Relaxed structures: In2GeSTe2

In In2GeSTe2, a fraction x of the Ge atoms was replaced by Si. Every composition used one cell of 12 atoms with 2 of these sites, and the atoms and the lattice relaxed.

In2GeSTe2 (Fmm2), relaxed in PBEsol (VASP):
{"group": "Fmm2", "cell": {"a": 5.928, "b": 5.934, "c": 17.635}, "sites": [["Ge", "4a", 0, 0, 0.0175], ["In", "4a", 0, 0, 0.3179], ["In", "4a", 0, 0, 0.6662], ["S", "4a", 0, 0, 0.161], ["Te", "4a", 0, 0, 0.5001], ["Te", "4a", 0, 0, 0.8373]]}
